Magnetic moments of Eu5PbGe5 (P-6m2)

The starting structure is that of Ba5Al5Sn (P-6m2), with Ba replaced by Eu, Sn replaced by Pb, and Al replaced by Ge.

VASP relaxed the atoms and the lattice in PBE+U, with PBE PAW potentials (Ge_d, Eu, Pb_d), a 520 eV cutoff, Gaussian smearing of 0.1 eV, U = 6 eV on Eu f and 6×6×3 k-points along the computed cell's own vectors. The spins are collinear and spin–orbit coupling is left out, so no moment has an orbital part. An atom's moment is the part within a sphere round it, so the atoms' moments needn't add up to the cell's. In a test, a search of spin orders like the one below ended with antiparallel spins for three in four known antiferromagnets, and with parallel ones for seven in eight ferromagnets.

Computing times, on virtual CPUs of a shared Intel Xeon server
Method | k-points | Work | Runs | Total CPU time
PBE+U (VASP) | 6×6×3 | 1 cell of 11 atoms, relaxed | 10 | 36 h
A total includes any relaxation, mostly from another method's geometry, and further runs for band edges, spin states, other properties or references, whose cells and meshes can differ.

The PBE+U formation energy is against the pure elements, each relaxed by the same method, and has no fitted corrections. In a test on known compounds, such values lay typically 0.05 eV per atom from measured enthalpies, and over 0.18 in one case of ten. It doesn't show whether the crystal is stable against other compounds.

Property | Method and value
Net spin moment of the 11-atom cell | PBE+U gives 35.49 μB
Formation energy | PBE+U gives −0.431 eV/atom
Volume | PBE+U gives 27.88 Å³ per atom

In PBE+U the state given has parallel spins, and no gap or one of under 0.1 eV. Its spins started with sizes of 7 μB on Eu. The crystal was first relaxed from a start with parallel spins, and two other patterns of signs were then tried at that geometry. The first state is the one given. The nearest other had antiparallel spins that cancel, and lay 6 meV per atom of Eu above it. So small a difference leaves the true order open. The relaxation kept the symmetry of the atoms and their starting spins. Any distortions of under 0.02 Å were then averaged out.

The crystal is hexagonal, P-6m2 (No. 187), with a = 5.792 Å, c = 10.556 Å. These and the sites are of the conventional cell, and the computed one has 11 atoms.

Element | Site | Position | Spin moment in PBE+U (μB)
Ge | 3k | 0.1598, 0.3197, 1/2 | −0.02
Ge | 2g | 0, 0, 0.2872 | −0.02
Eu | 2h | 1/3, 2/3, 0.1951 | 6.78
Eu | 2i | 2/3, 1/3, 0.3341 | 6.75
Eu | 1a | 0, 0, 0 | 6.74
Pb | 1e | 2/3, 1/3, 0 | −0.06